Relaxed structures: Cu7In6

Films of Cu7In6 with (10-11) faces were cut to different thicknesses. Each has the bulk's composition, and bare surfaces. The in-plane lattice was held at the bulk's, and all atoms relaxed.

Cu7In6 (R-3m), relaxed in PBEsol:
{"group": "R-3m", "cell": {"a": 5.198, "c": 27.071}, "sites": [["Cu", "3a", 0, 0, 0], ["Cu", "18h", 0.0051, 0.5025, 0.5901], ["In", "6c", 0, 0, 0.1692], ["In", "6c", 0, 0, 0.3418], ["In", "6c", 0, 0, 0.447]]}

Cu7In6 (R-3m), relaxed in r2SCAN+D3(BJ)-ATM:
{"group": "R-3m", "cell": {"a": 5.201, "c": 27.065}, "sites": [["Cu", "3a", 0, 0, 0], ["Cu", "18h", 0.0046, 0.5023, 0.5904], ["In", "6c", 0, 0, 0.1692], ["In", "6c", 0, 0, 0.3424], ["In", "6c", 0, 0, 0.4474]]}

The (10-11) surface of Cu7In6 (R-3m), 4.4 Å film, relaxed in r2SCAN:
13
Lattice="9.5457 -0.0078 0 -1.4287 5.0312 0 0 0 16.9699" pbc="T T F"
In 3.878 1.101 6.895
In 1.031 0.293 6.968
In 4.724 4.06 7.026
Cu 2.157 3.331 7.224
Cu 8.028 0.87 7.773
Cu 7.287 3.479 7.773
Cu -0.002 2.718 8.485
Cu 2.254 1.949 9.197
Cu 1.513 4.558 9.197
Cu 7.384 2.097 9.746
In 4.818 1.368 9.944
In 0.394 0.112 10.002
In 5.663 4.326 10.075

The (10-11) surface of Cu7In6 (R-3m), 4.4 Å film, relaxed in PBEsol:
13
Lattice="9.5106 -0.0009 0 -1.4198 5 0 0 0 16.9699" pbc="T T F"
In 3.84 1.09 6.883
In 0.999 0.284 6.98
In 4.68 4.03 7.1
Cu 2.115 3.302 7.188
Cu 7.973 0.873 7.792
Cu 7.242 3.447 7.792
Cu 0 2.701 8.485
Cu 2.268 1.955 9.178
Cu 1.537 4.529 9.178
Cu 7.395 2.1 9.782
In 4.83 1.372 9.87
In 0.42 0.119 9.99
In 5.67 4.312 10.087

The (10-11) surface of Cu7In6 (R-3m), 4.4 Å film, relaxed in r2SCAN+D3(BJ)-ATM:
13
Lattice="9.508 -0.0037 0 -1.4209 5.0037 0 0 0 16.9699" pbc="T T F"
In 3.875 1.1 6.895
In 1.03 0.293 6.973
In 4.705 4.04 7.026
Cu 2.139 3.311 7.215
Cu 7.988 0.871 7.77
Cu 7.253 3.457 7.77
Cu -0.001 2.703 8.485
Cu 2.253 1.946 9.2
Cu 1.518 4.532 9.2
Cu 7.367 2.092 9.755
In 4.801 1.363 9.944
In 0.389 0.11 9.997
In 5.631 4.302 10.075

The (10-11) surface of Cu7In6 (R-3m), 8.9 Å film, relaxed in r2SCAN:
26
Lattice="9.5457 -0.0078 0 -1.4287 5.0312 0 0 0 21.41" pbc="T T F"
In 3.349 0.951 6.485
In 0.539 0.153 7.028
Cu 1.898 3.257 6.977
In 4.45 3.982 7.239
Cu 7.697 0.806 8.187
Cu 6.972 3.359 8.187
Cu -0.103 2.689 8.426
Cu 2.328 2.014 9.032
Cu 1.61 4.541 9.032
In 5.126 1.456 9.072
In 0.663 0.188 10.089
Cu 7.713 2.19 10.247
In 6.078 4.444 10.59
In 3.461 3.701 10.82
Cu 3.254 0.924 11.163
In 0.759 2.934 11.321
In 5.842 1.659 12.338
Cu 8.64 1.101 12.378
Cu 7.929 3.604 12.378
Cu 1.525 0.433 12.984
Cu 3.27 2.308 13.223
Cu 2.567 4.786 13.223
In 5.089 4.164 14.171
In 0.883 2.969 14.382
Cu 7.641 4.888 14.433
In 7.619 2.164 14.925

The (10-11) surface of Cu7In6 (R-3m), 8.9 Å film, relaxed in PBEsol:
26
Lattice="9.5106 -0.0009 0 -1.4198 5 0 0 0 21.41" pbc="T T F"
In 3.325 0.944 6.514
Cu 1.877 3.235 6.986
In 0.528 0.15 7.053
In 4.414 3.955 7.309
Cu 7.661 0.809 8.199
Cu 6.943 3.338 8.199
Cu -0.106 2.671 8.434
Cu 2.321 2.006 9.04
Cu 1.609 4.513 9.04
In 5.105 1.45 9.094
In 0.664 0.188 10.094
Cu 7.691 2.184 10.252
In 6.06 4.422 10.582
In 3.45 3.681 10.828
Cu 3.239 0.92 11.158
In 0.755 2.916 11.316
In 5.825 1.654 12.316
Cu 8.609 1.097 12.37
Cu 7.901 3.591 12.37
Cu 1.525 0.433 12.976
Cu 3.268 2.295 13.211
Cu 2.567 4.765 13.211
In 5.096 4.149 14.101
In 0.891 2.955 14.357
Cu 7.633 4.869 14.424
In 7.604 2.159 14.896

The (10-11) surface of Cu7In6 (R-3m), 8.9 Å film, relaxed in r2SCAN+D3(BJ)-ATM:
26
Lattice="9.508 -0.0037 0 -1.4209 5.0037 0 0 0 21.41" pbc="T T F"
In 3.36 0.954 6.493
In 0.555 0.157 7.035
Cu 1.877 3.237 6.98
In 4.43 3.962 7.253
Cu 7.673 0.805 8.189
Cu 6.951 3.347 8.189
Cu -0.099 2.675 8.444
Cu 2.326 2.006 9.036
Cu 1.612 4.52 9.036
In 5.114 1.452 9.084
In 0.657 0.186 10.085
Cu 7.686 2.182 10.249
In 6.054 4.423 10.587
In 3.451 3.684 10.823
Cu 3.24 0.92 11.161
In 0.761 2.92 11.325
In 5.812 1.65 12.326
Cu 8.6 1.097 12.374
Cu 7.893 3.587 12.374
Cu 1.517 0.431 12.966
Cu 3.253 2.298 13.221
Cu 2.554 4.759 13.221
In 5.075 4.145 14.157
In 0.863 2.949 14.375
Cu 7.628 4.87 14.43
In 7.566 2.148 14.917

The (10-11) surface of Cu7In6 (R-3m), 13.3 Å film, relaxed in r2SCAN:
39
Lattice="9.5457 -0.0078 0 -1.4287 5.0312 0 0 0 25.85" pbc="T T F"
In 3.324 0.944 6.417
Cu 1.85 3.244 7.01
In 0.541 0.154 7.129
In 4.4 3.968 7.183
Cu 7.627 0.815 8.131
Cu 6.917 3.315 8.131
Cu -0.182 2.667 8.37
In 5.017 1.425 9.018
Cu 2.208 1.981 9.07
Cu 1.491 4.506 9.07
In 0.562 0.16 10.195
Cu 7.681 2.181 10.254
In 5.947 4.407 10.419
In 3.325 3.663 10.909
Cu 3.201 0.909 11.185
In 0.622 2.895 11.417
In 5.727 1.626 12.125
Cu 8.465 1.016 12.478
Cu 7.736 3.585 12.478
Cu 1.424 0.404 12.925
Cu 3.229 2.248 13.372
Cu 2.5 4.816 13.372
In 5.238 4.206 13.725
In 0.798 2.945 14.433
Cu 7.764 4.923 14.665
In 7.64 2.169 14.941
In 5.018 1.425 15.431
Cu 3.285 3.651 15.596
In 2.286 0.649 15.655
Cu -0.071 1.334 16.78
Cu -0.788 3.859 16.78
In 5.948 4.408 16.832
Cu 1.602 3.173 17.48
Cu 4.048 2.517 17.719
Cu 3.338 5.017 17.719
In 2.307 0.655 18.721
In 6.565 1.864 18.667
Cu -0.43 2.596 18.84
In 7.642 4.888 19.433

The (10-11) surface of Cu7In6 (R-3m), 13.3 Å film, relaxed in PBEsol:
39
Lattice="9.5106 -0.0009 0 -1.4198 5 0 0 0 25.85" pbc="T T F"
In 3.278 0.931 6.478
Cu 1.833 3.222 7.024
In 0.503 0.143 7.144
In 4.364 3.941 7.28
Cu 7.59 0.821 8.17
Cu 6.889 3.291 8.17
Cu -0.176 2.652 8.395
In 5.002 1.42 9.052
Cu 2.215 1.98 9.087
Cu 1.505 4.479 9.087
In 0.576 0.164 10.194
Cu 7.68 2.181 10.284
In 5.948 4.391 10.447
In 3.331 3.648 10.919
Cu 3.193 0.907 11.194
In 0.637 2.882 11.427
In 5.711 1.622 12.125
Cu 8.443 1.022 12.487
Cu 7.72 3.568 12.487
Cu 1.419 0.403 12.925
Cu 3.209 2.238 13.363
Cu 2.487 4.783 13.363
In 5.218 4.183 13.725
In 0.782 2.924 14.423
Cu 7.737 4.899 14.656
In 7.598 2.158 14.931
In 4.981 1.415 15.403
Cu 3.25 3.624 15.566
In 2.263 0.643 15.656
Cu -0.086 1.327 16.763
Cu -0.796 3.826 16.763
In 5.927 4.385 16.798
Cu 1.595 3.154 17.455
Cu 4.04 2.514 17.68
Cu 3.339 4.984 17.68
In 6.565 1.864 18.57
In 2.335 0.663 18.706
Cu -0.414 2.584 18.826
In 7.651 4.874 19.372

The (10-11) surface of Cu7In6 (R-3m), 13.3 Å film, relaxed in r2SCAN+D3(BJ)-ATM:
39
Lattice="9.508 -0.0037 0 -1.4209 5.0037 0 0 0 25.85" pbc="T T F"
In 3.334 0.947 6.432
Cu 1.829 3.223 7.019
In 0.555 0.158 7.139
In 4.38 3.947 7.215
Cu 7.606 0.812 8.15
Cu 6.898 3.306 8.15
Cu -0.174 2.654 8.405
In 5.008 1.422 9.041
Cu 2.214 1.976 9.081
Cu 1.501 4.486 9.081
In 0.562 0.16 10.194
Cu 7.656 2.174 10.272
In 5.931 4.388 10.436
In 3.322 3.647 10.917
Cu 3.185 0.904 11.191
In 0.632 2.883 11.423
In 5.704 1.62 12.131
Cu 8.437 1.019 12.482
Cu 7.714 3.567 12.482
Cu 1.419 0.403 12.925
Cu 3.211 2.239 13.368
Cu 2.488 4.787 13.368
In 5.22 4.186 13.719
In 0.784 2.926 14.427
Cu 7.74 4.901 14.659
In 7.602 2.159 14.933
In 4.994 1.418 15.414
Cu 3.269 3.632 15.578
In 2.275 0.646 15.656
Cu -0.084 1.323 16.769
Cu -0.797 3.834 16.769
In 5.917 4.384 16.809
Cu 1.591 3.155 17.445
Cu 4.027 2.5 17.7
Cu 3.319 4.993 17.7
In 6.545 1.858 18.635
In 2.282 0.648 18.711
Cu -0.413 2.586 18.831
In 7.59 4.859 19.418
